Relaxed structures: MgFeIr2

In MgFeIr2, every Mg atom was replaced by Zn, Ag, Cd or In. Each began in the structure of MgFeIr2, and the atoms and the lattice relaxed within its symmetry.

MgFeIr2 (Fm-3m), spin-polarized, relaxed in SOGGA (VASP):
{"group": "Fm-3m", "cell": {"a": 6.015}, "sites": [["Fe", "4b", 0, 0, 0.5], ["Ir", "8c", 0.25, 0.25, 0.25], ["Mg", "4a", 0, 0, 0]]}

ZnFeIr2 (Fm-3m), spin-polarized, relaxed in SOGGA (VASP):
{"group": "Fm-3m", "cell": {"a": 5.945}, "sites": [["Fe", "4b", 0, 0, 0.5], ["Ir", "8c", 0.25, 0.25, 0.25], ["Zn", "4a", 0, 0, 0]]}

AgFeIr2 (Fm-3m), spin-polarized, unstable to distortion according to a learned potential, relaxed in SOGGA (VASP):
{"group": "Fm-3m", "cell": {"a": 6.068}, "sites": [["Ag", "4a", 0, 0, 0], ["Fe", "4b", 0, 0, 0.5], ["Ir", "8c", 0.25, 0.25, 0.25]]}

CdFeIr2 (Fm-3m), spin-polarized, relaxed in SOGGA (VASP):
{"group": "Fm-3m", "cell": {"a": 6.155}, "sites": [["Cd", "4a", 0, 0, 0], ["Fe", "4b", 0, 0, 0.5], ["Ir", "8c", 0.25, 0.25, 0.25]]}

InFeIr2 (Fm-3m), spin-polarized, relaxed in SOGGA (VASP):
{"group": "Fm-3m", "cell": {"a": 6.183}, "sites": [["Fe", "4b", 0, 0, 0.5], ["In", "4a", 0, 0, 0], ["Ir", "8c", 0.25, 0.25, 0.25]]}

InFeIr2 (Fm-3m), spin-polarized, relaxed in r2SCAN (GPAW):
{"group": "Fm-3m", "cell": {"a": 6.251}, "sites": [["Fe", "4b", 0, 0, 0.5], ["In", "4a", 0, 0, 0], ["Ir", "8c", 0.25, 0.25, 0.25]]}

InFeIr2 (Fm-3m), held on the lattice of MgFeIr2, spin-polarized, relaxed in PBEsol (VASP):
{"group": "Fm-3m", "cell": {"a": 6.032}, "sites": [["Fe", "4b", 0, 0, 0.5], ["In", "4a", 0, 0, 0], ["Ir", "8c", 0.25, 0.25, 0.25]]}

InFeIr2 (Fm-3m), held on the lattice of MgFeIr2, spin-polarized, relaxed in SOGGA (VASP):
{"group": "Fm-3m", "cell": {"a": 6.015}, "sites": [["Fe", "4b", 0, 0, 0.5], ["In", "4a", 0, 0, 0], ["Ir", "8c", 0.25, 0.25, 0.25]]}
